Relaxed structures from a DFT study of interstitial P in Sc2O3 (Ia-3)

They can include metastable forms and reference structures, such as a clean host or a free molecule. Learned potentials proposed many of the starting structures, and made any amorphous part.

A periodic cell (O96PSc64, atomic moments summing to 0.6 μB), relaxed in r2SCAN:
161
Lattice="-9.8336 -9.8336 0 -9.8336 0 -9.8336 0 -9.8336 -9.8336" pbc="T T T"
O -11.283 -11.045 -18.842
O -13.818 -13.354 -18.382
O -16.03 -15.699 -18.264
Sc -12.611 -14.736 -17.215
Sc -11.958 -9.811 -17.246
Sc -14.744 -12.29 -16.861
Sc -9.822 -7.384 -16.867
O -16.034 -13.805 -16.149
O -10.746 -11.296 -16.073
O -13.425 -10.782 -16.133
O -8.548 -8.889 -16.132
O -15.7 -18.293 -16.038
O -13.818 -16.144 -16.039
O -18.265 -16.044 -15.688
O -13.361 -13.468 -15.694
P -9.643 -12.68 -15.736
O -11.216 -8.586 -15.695
Sc -19.657 -14.761 -14.761
Sc -14.751 -14.756 -14.754
Sc -17.198 -12.641 -14.761
Sc -7.35 -7.724 -14.754
Sc -12.314 -16.853 -14.747
Sc -12.343 -11.99 -14.686
Sc -9.778 -9.806 -14.71
Sc -9.871 -14.819 -14.619
O -13.335 -18.357 -13.782
O -16.148 -16.031 -13.808
O -13.344 -8.554 -13.807
O -8.369 -11.063 -13.696
O -11.375 -13.515 -13.65
O -15.679 -13.351 -13.465
O -13.818 -11.228 -13.458
O -8.888 -8.424 -13.46
O -10.772 -6.318 -13.474
O -10.815 -16.179 -13.421
O -18.369 -13.812 -13.37
O -11.113 -10.783 -13.39
O -13.487 -15.689 -13.341
O -8.524 -13.839 -13.256
O -6.188 -8.874 -13.34
Sc -14.756 -17.198 -12.62
Sc -9.828 -12.313 -12.639
Sc -16.856 -14.744 -12.3
Sc -12.635 -9.841 -12.281
Sc -2.807 -9.824 -12.298
Sc -11.942 -4.916 -12.324
Sc -11.995 -14.777 -12.211
Sc -7.698 -9.805 -12.244
Sc -9.81 -17.176 -11.942
Sc -14.739 -12.296 -11.936
Sc -4.911 -12.281 -11.933
Sc -9.842 -7.38 -11.947
O -11.138 -18.661 -11.284
O -8.526 -15.686 -11.196
O -13.482 -13.812 -11.183
O -18.738 -11.216 -11.196
O -16.022 -10.753 -11.248
O -6.201 -10.768 -11.209
O -11.12 -8.905 -11.23
O -8.548 -5.864 -11.249
O -10.768 -3.515 -11.162
O -10.769 -13.348 -11.073
O -8.9 -11.228 -11.092
O -13.81 -8.455 -11.118
O -3.985 -8.432 -11.105
O -5.863 -6.297 -11.102
O -16.14 -13.45 -10.789
O -13.352 -11.127 -10.766
O -3.541 -11.111 -10.783
O -11.24 -6.213 -10.8
O -11.203 -16.034 -10.72
O -6.293 -13.459 -10.746
O -8.453 -8.527 -10.749
Sc -17.172 -11.888 -9.908
Sc -9.856 -4.946 -9.881
Sc -12.337 -2.826 -9.889
Sc -7.359 -16.882 -9.813
Sc -9.818 -14.74 -9.817
Sc -12.283 -12.636 -9.807
Sc -7.375 -11.943 -9.822
Sc -14.756 -9.829 -9.804
Sc -9.831 -9.837 -9.825
Sc -4.921 -9.828 -9.831
Sc -12.299 -7.729 -9.831
Sc -2.467 -7.703 -9.837
Sc -7.387 -7.014 -9.832
Sc -14.745 -4.931 -9.817
Sc -4.934 -4.893 -9.811
O -8.425 -3.622 -8.96
O -8.426 -13.461 -8.877
O -11.22 -11.115 -8.883
O -16.148 -8.571 -8.872
O -6.312 -8.53 -8.896
O -13.344 -6.209 -8.884
O -3.544 -6.197 -8.895
O -8.504 -0.76 -8.71
O -0.951 -8.418 -8.565
O -8.906 -6.287 -8.551
O -11.158 -3.981 -8.567
O -8.881 -16.153 -8.536
O -13.811 -13.359 -8.523
O -15.702 -11.256 -8.526
O -5.847 -11.212 -8.537
O -10.769 -8.421 -8.548
O -11.117 -13.807 -8.408
O -8.538 -10.768 -8.424
O -13.456 -8.901 -8.438
O -3.633 -8.886 -8.424
O -6.23 -5.837 -8.412
Sc -9.813 -2.352 -8.181
Sc -9.823 -12.29 -7.715
Sc -14.763 -7.399 -7.716
Sc -4.924 -7.364 -7.725
Sc -7.717 -14.758 -7.371
Sc -11.921 -9.825 -7.372
Sc -7.023 -9.824 -7.374
Sc -7.725 -4.901 -7.393
Sc -2.807 -4.916 -7.367
Sc -16.926 -9.963 -7.31
Sc -9.845 -7.349 -7.025
Sc -4.901 -2.452 -6.992
O -8.402 -2.004 -6.541
O -13.409 -10.768 -6.314
O -8.541 -8.856 -6.325
O -11.13 -5.858 -6.282
O -1.284 -5.879 -6.316
O -6.263 -3.966 -6.27
O -8.889 -13.364 -6.203
O -10.744 -11.216 -6.201
O -5.847 -8.432 -6.21
O -3.977 -6.315 -6.205
O -6.292 -11.114 -5.858
O -11.228 -8.532 -5.854
O -8.446 -6.146 -5.858
O -3.531 -3.634 -5.844
O -6.133 -1.28 -5.757
Sc -12.282 -11.933 -4.921
Sc -14.698 -9.798 -4.914
Sc -9.831 -9.812 -4.927
Sc -4.905 -9.825 -4.928
Sc -7.368 -7.7 -4.93
Sc -2.452 -7.04 -4.925
Sc -4.925 -4.925 -4.912
Sc -7.286 -2.724 -4.814
O -8.43 -11.109 -4.02
O -6.306 -6.209 -3.965
O -1.39 -3.635 -4.008
O -8.883 -8.412 -3.653
O -5.801 -3.546 -3.591
O -3.955 -1.386 -3.621
O -11.115 -10.761 -3.532
O -6.194 -8.89 -3.549
O -3.624 -5.872 -3.533
Sc -9.829 -12.288 -2.85
Sc -4.908 -7.383 -2.806
Sc -7.715 -9.822 -2.505
Sc -6.998 -4.924 -2.422
O -3.631 -3.989 -1.407
O -5.835 -6.33 -1.269
O -8.42 -8.52 -1.002
Sc -9.84 -9.745 -0.115

A periodic cell (O96PSc64, charge +2, atomic moments summing to 0.7 μB), relaxed in r2SCAN:
161
Lattice="-9.8336 -9.8336 0 -9.8336 0 -9.8336 0 -9.8336 -9.8336" pbc="T T T"
Sc -14.772 -14.769 -19.655
P -18.955 -19.181 -19.238
O -11.296 -11.171 -18.683
O -13.876 -13.399 -18.328
O -16.025 -15.68 -18.247
Sc -12.651 -14.761 -17.159
Sc -11.962 -9.756 -17.197
Sc -9.841 -7.373 -16.858
Sc -14.746 -12.261 -16.829
O -16.024 -13.805 -16.144
O -13.447 -10.745 -16.129
O -8.518 -8.929 -16.146
O -15.668 -18.25 -16.029
O -13.803 -16.127 -16.023
O -10.749 -11.193 -16.05
O -18.262 -16.043 -15.691
O -13.342 -13.44 -15.672
O -11.197 -8.546 -15.608
Sc -17.168 -12.662 -14.787
Sc -4.945 -9.831 -14.767
Sc -9.827 -4.963 -14.782
Sc -12.288 -16.824 -14.745
Sc -14.736 -14.729 -14.74
Sc -9.822 -14.725 -14.735
Sc -12.268 -11.914 -14.745
Sc -14.726 -9.812 -14.747
Sc -9.815 -9.826 -14.73
Sc -7.384 -7.717 -14.737
O -13.415 -18.329 -13.883
O -16.142 -16.024 -13.82
O -11.212 -13.445 -13.804
O -8.414 -11.118 -13.779
O -13.354 -8.527 -13.792
O -15.671 -13.344 -13.459
O -13.787 -11.21 -13.459
O -10.756 -16.134 -13.449
O -18.332 -13.878 -13.411
O -6.209 -8.889 -13.357
O -8.882 -8.42 -13.446
O -10.771 -6.294 -13.439
O -13.454 -15.67 -13.345
O -8.536 -13.815 -13.335
O -11.1 -10.764 -13.339
Sc -14.789 -17.169 -12.655
Sc -9.818 -12.275 -12.618
Sc -2.978 -9.728 -12.406
Sc -16.831 -14.753 -12.293
Sc -11.941 -14.713 -12.281
Sc -12.614 -9.813 -12.282
Sc -7.71 -9.82 -12.271
Sc -11.951 -4.899 -12.295
Sc -9.889 -17.169 -11.958
Sc -14.697 -12.287 -11.954
Sc -4.918 -12.305 -11.941
Sc -9.821 -7.35 -11.93
O -11.234 -18.654 -11.317
O -8.533 -15.775 -11.213
O -13.449 -13.799 -11.21
O -18.68 -11.323 -11.224
O -16 -10.778 -11.237
O -6.163 -10.791 -11.228
O -11.105 -8.855 -11.207
O -4.065 -8.445 -11.152
O -8.546 -5.802 -11.21
O -10.756 -13.342 -11.104
O -8.878 -11.206 -11.096
O -13.79 -8.424 -11.103
O -5.865 -6.294 -11.116
O -10.804 -3.316 -11.089
O -11.239 -16.01 -10.774
O -16.125 -13.459 -10.783
O -6.314 -13.468 -10.761
O -13.324 -11.108 -10.767
O -3.333 -11.09 -10.787
O -8.434 -8.518 -10.761
O -11.219 -6.127 -10.756
Sc -17.131 -11.969 -9.889
Sc -7.312 -16.799 -9.765
Sc -9.838 -14.747 -9.817
Sc -12.276 -12.631 -9.81
Sc -7.371 -11.94 -9.815
Sc -14.708 -9.826 -9.828
Sc -9.82 -9.817 -9.812
Sc -4.935 -9.815 -9.812
Sc -12.265 -7.701 -9.817
Sc -2.527 -7.67 -9.835
Sc -7.385 -6.998 -9.819
Sc -9.816 -4.872 -9.829
Sc -4.915 -4.904 -9.818
Sc -12.422 -2.925 -9.733
O -8.442 -13.452 -8.887
O -11.219 -11.11 -8.852
O -16.083 -8.516 -8.877
O -6.342 -8.537 -8.884
O -13.342 -6.193 -8.879
O -3.575 -6.186 -8.892
O -8.456 -3.528 -8.867
O -8.436 -0.749 -8.613
O -8.877 -16.12 -8.537
O -13.805 -13.35 -8.531
O -15.685 -11.222 -8.54
O -5.849 -11.221 -8.534
O -10.755 -8.423 -8.518
O -8.919 -6.248 -8.537
O -11.116 -13.812 -8.425
O -8.543 -10.767 -8.411
O -13.432 -8.886 -8.424
O -3.71 -8.913 -8.44
O -1.255 -8.156 -8.383
O -6.228 -5.83 -8.433
O -11.132 -3.979 -8.404
Sc -9.832 -12.284 -7.7
Sc -14.704 -7.363 -7.716
Sc -4.947 -7.365 -7.712
Sc -9.892 -2.475 -7.706
Sc -7.728 -14.735 -7.363
Sc -7.032 -9.825 -7.353
Sc -7.729 -4.888 -7.357
Sc -2.806 -4.931 -7.369
Sc -16.756 -9.777 -7.322
Sc -11.93 -9.823 -7.346
Sc -9.826 -7.357 -7.004
Sc -4.905 -2.465 -7.019
O -13.459 -10.772 -6.299
O -8.559 -8.893 -6.254
O -11.114 -5.843 -6.288
O -1.288 -5.848 -6.29
O -6.205 -3.968 -6.289
O -8.89 -13.36 -6.203
O -5.873 -8.423 -6.185
O -3.977 -6.312 -6.193
O -8.904 -3.494 -6.192
O -10.775 -11.222 -6.124
O -6.311 -1.283 -5.854
O -6.292 -11.111 -5.841
O -11.22 -8.531 -5.812
O -8.428 -6.19 -5.842
O -3.514 -3.624 -5.836
Sc -12.31 -11.955 -4.898
Sc -9.846 -9.81 -4.877
Sc -7.371 -7.716 -4.891
Sc -2.446 -7.019 -4.899
Sc -4.916 -4.923 -4.911
Sc -7.368 -2.801 -4.888
O -8.434 -11.148 -4.034
O -6.302 -6.205 -3.955
O -1.378 -3.645 -3.99
O -5.842 -3.522 -3.606
O -4.004 -1.376 -3.638
O -6.191 -8.897 -3.517
O -8.873 -8.473 -3.532
O -3.619 -5.834 -3.5
O -11.104 -10.791 -3.304
Sc -9.745 -12.422 -2.952
Sc -4.898 -7.372 -2.792
Sc -7.665 -9.92 -2.537
Sc -7.027 -4.926 -2.446
O -3.646 -3.986 -1.361
O -5.846 -6.311 -1.266
Sc -0.924 -0.874 -0.916
O -8.28 -8.705 -0.803

A periodic cell (O96PSc64, charge +4, atomic moments summing to 0.7 μB), relaxed in r2SCAN:
161
Lattice="-9.8336 -9.8336 0 -9.8336 0 -9.8336 0 -9.8336 -9.8336" pbc="T T T"
O -11.254 -11.138 -18.773
O -13.835 -13.345 -18.37
O -16.048 -15.667 -18.261
Sc -11.98 -9.919 -17.293
Sc -12.675 -14.745 -17.201
Sc -14.792 -12.279 -16.862
Sc -9.771 -7.33 -16.87
O -8.443 -8.868 -16.208
O -15.645 -18.247 -16.054
O -16.052 -13.788 -16.127
O -10.802 -11.291 -16.142
O -13.472 -10.753 -16.143
O -13.822 -16.115 -16.032
O -18.275 -16.03 -15.669
O -13.366 -13.439 -15.681
Sc -8.921 -10.748 -15.665
O -11.024 -8.661 -15.388
Sc -12.339 -11.953 -14.815
Sc -7.292 -7.689 -14.835
Sc -12.318 -16.84 -14.734
Sc -14.766 -14.728 -14.733
Sc -9.869 -14.722 -14.749
Sc -17.23 -12.614 -14.727
Sc -4.945 -9.832 -14.716
P -10.666 -9.001 -13.919
O -13.419 -18.373 -13.801
O -16.156 -16.022 -13.817
O -11.203 -13.332 -13.772
O -8.377 -11.225 -13.784
O -13.371 -8.521 -13.842
O -11.007 -10.47 -13.561
O -9.197 -8.642 -13.578
O -10.784 -16.082 -13.455
O -15.696 -13.331 -13.449
O -13.727 -11.212 -13.447
O -6.336 -8.856 -13.382
O -10.743 -6.296 -13.438
O -13.478 -15.673 -13.337
O -8.531 -13.857 -13.331
O -18.397 -13.793 -13.343
Sc -14.772 -17.184 -12.627
Sc -9.749 -12.377 -12.605
Sc -16.87 -14.723 -12.29
Sc -11.958 -14.729 -12.266
Sc -2.827 -9.818 -12.267
Sc -11.944 -4.877 -12.279
Sc -7.715 -9.898 -12.247
Sc -12.75 -9.782 -12.211
Sc -9.851 -17.184 -11.924
Sc -14.747 -12.293 -11.939
Sc -4.923 -12.283 -11.91
Sc -9.886 -7.294 -11.836
O -11.129 -18.717 -11.165
O -8.553 -15.68 -11.197
O -13.466 -13.793 -11.204
O -16.038 -10.77 -11.225
O -6.228 -10.763 -11.219
O -11.147 -8.925 -11.214
O -8.56 -5.847 -11.23
O -10.767 -13.345 -11.105
O -8.915 -11.227 -11.113
O -13.824 -8.429 -11.129
O -3.996 -8.42 -11.107
O -5.875 -6.288 -11.119
O -10.785 -3.521 -11.115
O -18.737 -11.212 -11.041
O -8.457 -8.53 -10.859
O -11.248 -16.023 -10.755
O -6.323 -13.453 -10.751
O -16.151 -13.443 -10.761
O -13.354 -11.107 -10.764
O -3.553 -11.115 -10.763
O -11.239 -6.212 -10.761
Sc -14.735 -9.833 -9.851
Sc -12.346 -2.824 -9.864
Sc -9.836 -19.633 -9.806
Sc -7.385 -16.828 -9.828
Sc -9.852 -14.736 -9.811
Sc -4.934 -14.734 -9.818
Sc -12.296 -12.631 -9.805
Sc -17.196 -11.95 -9.825
Sc -7.389 -11.945 -9.794
Sc -9.845 -9.835 -9.799
Sc -4.94 -9.817 -9.82
Sc -12.306 -7.724 -9.795
Sc -2.485 -7.71 -9.813
Sc -7.375 -7.023 -9.838
Sc -9.836 -4.935 -9.849
Sc -4.921 -4.914 -9.831
O -16.091 -8.497 -8.959
O -8.458 -13.451 -8.872
O -11.242 -11.105 -8.875
O -6.337 -8.533 -8.889
O -13.359 -6.193 -8.896
O -3.547 -6.203 -8.876
O -8.462 -3.645 -8.913
O -15.672 -11.206 -8.561
O -8.905 -16.136 -8.523
O -13.826 -13.351 -8.527
O -5.88 -11.21 -8.534
O -10.781 -8.426 -8.536
O -8.898 -6.31 -8.547
O -11.172 -4.042 -8.495
O -11.136 -13.806 -8.415
O -8.567 -10.758 -8.425
O -13.47 -8.884 -8.438
O -3.647 -8.902 -8.429
O -0.979 -8.465 -8.416
O -6.224 -5.843 -8.434
O -8.573 -0.96 -8.216
Sc -9.927 -2.586 -7.878
Sc -9.858 -12.273 -7.696
Sc -4.946 -7.373 -7.715
Sc -14.721 -7.323 -7.741
Sc -16.707 -9.741 -7.501
Sc -7.723 -14.711 -7.362
Sc -7.055 -9.81 -7.356
Sc -7.718 -4.909 -7.389
Sc -2.813 -4.921 -7.376
Sc -11.968 -9.818 -7.348
Sc -9.853 -7.35 -7.013
Sc -4.927 -2.472 -7.033
O -13.543 -10.765 -6.294
O -8.57 -8.855 -6.289
O -1.305 -5.941 -6.295
O -11.138 -5.808 -6.292
O -6.19 -3.996 -6.289
O -8.911 -13.341 -6.185
O -10.813 -11.206 -6.181
O -5.875 -8.426 -6.188
O -3.988 -6.314 -6.19
O -8.874 -3.3 -6.179
O -3.526 -3.629 -5.854
O -6.534 -1.262 -5.876
O -6.328 -11.101 -5.84
O -11.253 -8.516 -5.84
O -8.457 -6.125 -5.848
Sc -9.834 -14.716 -4.906
Sc -12.319 -11.93 -4.899
Sc -9.86 -9.809 -4.892
Sc -4.953 -9.823 -4.918
Sc -7.404 -7.7 -4.901
Sc -2.541 -6.919 -4.865
Sc -4.9 -4.933 -4.915
Sc -7.249 -2.961 -4.824
O -6.314 -6.199 -3.966
O -1.409 -3.618 -3.97
O -8.463 -11.099 -3.938
O -8.912 -8.415 -3.6
O -5.792 -3.577 -3.58
O -4.026 -1.375 -3.613
O -11.151 -10.756 -3.498
O -6.216 -8.887 -3.509
O -3.622 -5.845 -3.512
Sc -9.85 -12.264 -2.783
Sc -4.957 -7.362 -2.807
Sc -7.738 -9.816 -2.432
Sc -7.01 -4.947 -2.406
O -3.643 -3.979 -1.392
O -5.855 -6.309 -1.275
O -8.46 -8.531 -0.891

A periodic cell (O48PSc32, charge -1), relaxed in r2SCAN:
81
Lattice="0 0 -9.8336 0 9.8336 0 9.8336 0 0" pbc="T T T"
Sc 9.824 4.931 -9.826
Sc 7.375 7.044 -9.815
O 3.712 1.455 -9.162
O 6.361 3.709 -8.936
O 1.403 6.217 -8.881
O 8.431 8.557 -8.887
O 8.878 1.416 -8.588
O 0.944 3.538 -8.571
O 3.962 8.548 -8.553
O 1.249 8.928 -8.571
O 6.249 0.969 -8.475
O 3.629 4.036 -8.47
O 5.822 6.388 -8.525
O 8.555 5.891 -8.427
Sc 2.69 0.297 -7.863
Sc 4.98 2.529 -7.798
Sc 0.05 7.408 -7.707
Sc 7.734 0.025 -7.375
Sc 2.085 4.894 -7.364
Sc 7.018 4.987 -7.368
Sc 9.772 2.509 -7.072
Sc 4.853 7.434 -6.994
O 1.245 1.083 -6.584
O 4.065 1.589 -6.31
O 8.512 4.013 -6.314
O 3.583 5.859 -6.319
O 6.166 8.941 -6.341
O 5.903 3.579 -6.245
O 0.851 6.217 -6.201
O 8.876 8.433 -6.221
O 8.469 1.281 -5.866
O 6.266 6.253 -5.859
O 1.372 3.613 -5.848
P 2.543 9.153 -5.76
O 3.822 8.222 -5.106
Sc 2.487 2.015 -4.998
Sc 0.146 9.734 -4.964
Sc 4.939 0.113 -4.939
Sc 7.386 2.805 -4.95
Sc 4.906 4.893 -4.942
Sc 9.796 4.862 -4.912
Sc 7.374 7.74 -4.923
Sc 2.353 6.817 -4.825
O 6.341 1.313 -3.996
O 3.523 3.59 -4.015
O 8.396 6.191 -3.964
O 0.956 1.338 -3.655
O 1.407 8.334 -3.688
O 8.868 3.484 -3.631
O 6.213 3.991 -3.554
O 4.01 6.17 -3.565
O 5.944 8.472 -3.616
O 8.599 8.89 -3.553
O 1.227 5.72 -3.479
O 3.697 0.988 -3.445
Sc 4.94 2.481 -2.807
Sc 9.786 7.341 -2.759
Sc 7.073 0.011 -2.514
Sc 2.831 4.869 -2.474
Sc 7.705 4.909 -2.459
Sc 2.142 9.816 -2.451
Sc 4.926 7.381 -2.171
Sc 0.029 2.447 -2.144
O 8.567 0.97 -1.443
O 1.287 3.979 -1.395
O 6.205 5.88 -1.392
O 3.656 8.878 -1.401
O 5.921 1.409 -1.325
O 4.019 3.576 -1.311
O 8.864 6.292 -1.252
O 0.905 8.427 -1.243
O 8.47 3.636 -0.961
O 6.364 8.554 -0.974
O 1.409 1.292 -0.918
O 3.519 6.217 -0.943
Sc 5.014 0.002 -0.057
Sc 2.472 2.898 -0.066
Sc 9.78 9.825 -0.057
Sc 7.397 2.145 -0.03
Sc 4.916 4.982 -0.002
Sc 2.454 7.72 -0.03

A periodic cell (O48PSc32, charge +1), relaxed in r2SCAN:
81
Lattice="0 0 -9.8336 0 9.8336 0 9.8336 0 0" pbc="T T T"
Sc 7.336 2.096 -9.821
Sc 9.821 4.837 -9.778
Sc 4.95 4.887 -9.825
Sc 4.854 9.817 -9.791
Sc 2.536 7.627 -9.747
Sc 0.144 9.777 -9.668
O 3.491 1.271 -8.872
O 6.342 3.599 -8.896
O 1.395 6.139 -8.863
O 8.485 8.533 -8.903
O 8.906 1.369 -8.624
O 5.874 6.295 -8.55
O 0.972 3.471 -8.548
O 4.004 8.436 -8.501
O 6.197 0.93 -8.433
O 3.651 3.948 -8.449
O 8.54 5.832 -8.438
O 1.316 8.832 -8.347
Sc 4.921 2.447 -7.711
Sc 9.826 7.306 -7.703
Sc 2.139 4.877 -7.371
Sc 7.026 4.914 -7.377
Sc 7.716 9.816 -7.391
Sc 2.833 9.819 -7.35
Sc 9.82 2.469 -7.05
Sc 4.944 7.352 -7.023
O 1.3 0.961 -6.367
O 8.54 3.989 -6.316
O 3.663 5.829 -6.325
O 6.205 8.884 -6.309
O 3.974 1.381 -6.211
O 5.863 3.52 -6.212
O 0.958 6.282 -6.205
O 8.899 8.413 -6.196
O 8.449 1.312 -5.966
O 1.371 3.626 -5.865
O 3.515 8.515 -5.861
O 6.354 6.206 -5.836
Sc 0.084 0.015 -5.028
Sc 9.817 4.921 -4.952
Sc 2.464 2.127 -4.935
Sc 7.365 2.769 -4.929
Sc 4.946 4.908 -4.918
Sc 2.484 6.977 -4.939
Sc 7.359 7.733 -4.938
Sc 4.859 9.825 -4.945
O 6.159 1.338 -4.028
O 3.543 3.615 -3.999
O 1.388 8.437 -3.994
O 8.521 6.345 -3.898
O 8.204 9.571 -3.878
O 0.966 1.439 -3.704
O 8.888 3.552 -3.65
O 1.352 5.718 -3.553
O 3.982 6.266 -3.619
O 5.779 8.386 -3.638
O 3.584 0.903 -3.517
O 6.216 3.982 -3.53
Sc 4.873 2.468 -2.837
Sc 0.235 7.112 -2.636
Sc 2.861 4.861 -2.453
Sc 7.729 4.902 -2.458
Sc 2.041 9.766 -2.467
Sc 6.615 9.815 -2.45
P 8.962 9.35 -2.444
Sc 0.068 2.519 -2.167
Sc 4.875 7.322 -2.082
O 8.533 0.873 -1.585
O 1.303 3.968 -1.388
O 6.227 5.841 -1.39
O 3.617 8.873 -1.382
O 5.793 1.42 -1.256
O 3.981 3.505 -1.282
O 8.939 6.172 -1.24
O 1.079 8.271 -1.128
O 1.351 1.255 -0.956
O 8.453 3.528 -0.971
O 3.543 6.152 -0.922
O 6.191 8.517 -0.867
Sc 2.469 2.775 -0.003
Sc 7.404 7.04 -0.043

A periodic cell (O48PSc32, charge +1), relaxed in r2SCAN:
81
Lattice="0 0 -9.8336 0 9.8336 0 9.8336 0 0" pbc="T T T"
O 6.237 3.578 -8.988
O 1.316 6.21 -8.985
O 8.479 8.562 -8.962
O 3.567 1.262 -8.942
O 6.005 6.493 -8.682
O 8.907 1.381 -8.592
O 0.861 3.505 -8.625
O 3.992 8.444 -8.611
O 6.255 0.848 -8.514
O 8.543 5.831 -8.499
O 1.305 8.871 -8.497
Sc 9.796 7.383 -7.8
Sc 5.039 2.256 -7.658
O 3.363 3.513 -7.71
P 4.193 4.928 -7.723
Sc 1.744 4.913 -7.427
Sc 6.944 4.895 -7.449
Sc 2.812 9.794 -7.428
Sc 7.785 9.826 -7.43
Sc 5.053 7.523 -7.12
Sc 9.794 2.434 -7.048
O 1.305 0.928 -6.367
O 8.517 3.974 -6.359
O 3.563 5.708 -6.392
O 8.907 8.438 -6.26
O 6.243 8.942 -6.346
O 3.997 1.261 -6.216
O 0.883 6.332 -6.23
O 5.929 3.357 -6.144
O 8.462 1.262 -5.888
O 6.274 6.213 -5.909
O 3.569 8.447 -5.928
O 1.286 3.606 -5.842
Sc 2.468 2.113 -4.993
Sc 7.403 7.718 -4.965
Sc 0.032 9.822 -4.967
Sc 7.412 2.747 -4.919
Sc 4.999 4.859 -4.894
Sc 9.78 4.905 -4.944
Sc 2.437 7.02 -4.95
Sc 4.91 9.8 -4.911
O 6.298 1.266 -3.992
O 3.542 3.611 -4
O 8.43 6.208 -4.028
O 1.435 8.531 -4.037
O 0.959 1.382 -3.679
O 8.91 3.522 -3.656
O 3.981 6.287 -3.731
O 5.893 8.424 -3.695
O 3.63 0.934 -3.557
O 1.289 5.849 -3.569
O 8.576 8.887 -3.582
O 6.208 3.952 -3.511
Sc 0.02 7.376 -2.859
Sc 4.911 2.426 -2.815
Sc 2.787 4.897 -2.51
Sc 7.76 4.912 -2.527
Sc 2.117 9.829 -2.507
Sc 7.063 9.832 -2.51
Sc 0.018 2.451 -2.162
Sc 4.914 7.415 -2.218
O 6.253 5.931 -1.541
O 3.631 8.887 -1.458
O 8.578 0.934 -1.445
O 1.297 3.947 -1.433
O 8.931 6.294 -1.375
O 5.874 1.39 -1.333
O 0.958 8.441 -1.343
O 3.972 3.534 -1.225
O 3.553 6.213 -1.065
O 1.429 1.289 -0.972
O 8.416 3.619 -1.003
O 6.324 8.565 -1.032
Sc 5.057 5.017 -0.247
Sc 7.385 2.09 -0.06
Sc 9.785 4.91 -0.09
Sc 7.45 7.094 -0.105
Sc 4.922 9.821 -0.084
Sc 2.43 2.748 -0.011
Sc 2.478 7.686 -0.047
Sc 0.033 9.832 -0.049

A periodic cell (O48PSc32, charge +5), relaxed in r2SCAN:
81
Lattice="0 0 -9.8336 0 9.8336 0 9.8336 0 0" pbc="T T T"
Sc 2.471 2.789 -9.773
Sc 7.348 7.037 -9.791
Sc 2.499 7.688 -9.806
Sc 4.933 9.801 -9.816
Sc 9.818 4.92 -9.724
O 6.256 3.559 -8.983
O 3.521 1.252 -8.896
O 1.423 6.2 -8.87
O 8.458 8.545 -8.898
O 8.895 1.365 -8.555
O 5.833 6.264 -8.562
O 6.219 0.897 -8.453
O 3.995 8.408 -8.52
O 1.317 8.955 -8.451
O 0.971 3.516 -8.406
O 3.623 3.962 -8.431
O 8.575 5.866 -8.19
Sc 4.915 2.411 -7.778
Sc 0.079 7.461 -7.84
Sc 6.886 4.794 -7.514
Sc 2.143 4.96 -7.399
Sc 2.832 9.8 -7.377
Sc 7.675 9.786 -7.409
Sc 4.939 7.351 -7.054
Sc 9.78 2.356 -7.048
O 8.429 3.844 -6.438
O 4.082 1.303 -6.259
O 3.696 5.827 -6.288
O 6.188 8.85 -6.293
O 1.341 0.959 -6.154
O 5.798 3.491 -6.224
O 0.955 6.351 -6.241
O 8.878 8.226 -6.175
O 6.598 6.123 -5.856
O 3.504 8.489 -5.851
O 8.463 1.161 -5.842
Sc 8.939 5.681 -5.755
O 1.184 3.679 -5.657
Sc 9.819 9.616 -5.063
Sc 2.746 2.077 -5.01
Sc 7.283 2.716 -5.015
Sc 2.509 6.997 -4.959
Sc 5.002 4.928 -4.884
Sc 4.901 9.77 -4.907
Sc 7.253 7.824 -4.821
P 0.731 3.829 -4.188
O 6.277 1.244 -3.993
O 3.679 3.615 -4.039
O 9.052 3.712 -3.879
O 8.428 6.323 -3.901
O 1.363 8.455 -3.906
O 1.222 5.197 -3.696
O 3.551 0.909 -3.571
O 3.9 6.273 -3.595
O 5.8 8.439 -3.577
O 1.255 2.529 -3.52
O 6.342 3.916 -3.542
O 8.561 8.97 -3.522
Sc 4.973 2.433 -2.806
Sc 9.721 7.48 -2.712
Sc 7.002 0.009 -2.424
Sc 2.888 4.815 -2.37
Sc 7.715 4.981 -2.41
Sc 2.209 9.716 -2.372
Sc 4.915 7.33 -2.087
Sc 0.005 2.48 -1.841
O 8.556 0.942 -1.395
O 6.206 5.834 -1.4
O 3.642 8.85 -1.369
O 5.851 1.353 -1.287
O 3.977 3.474 -1.295
O 1.291 4.033 -1.214
O 8.892 6.319 -1.196
O 0.966 8.412 -1.247
O 1.399 1.266 -1.004
O 8.438 3.645 -0.942
O 3.521 6.168 -0.934
O 6.319 8.514 -0.921
Sc 7.35 2.069 -0.009
Sc 4.896 4.888 -0.016
Sc 0.002 9.818 -0.006
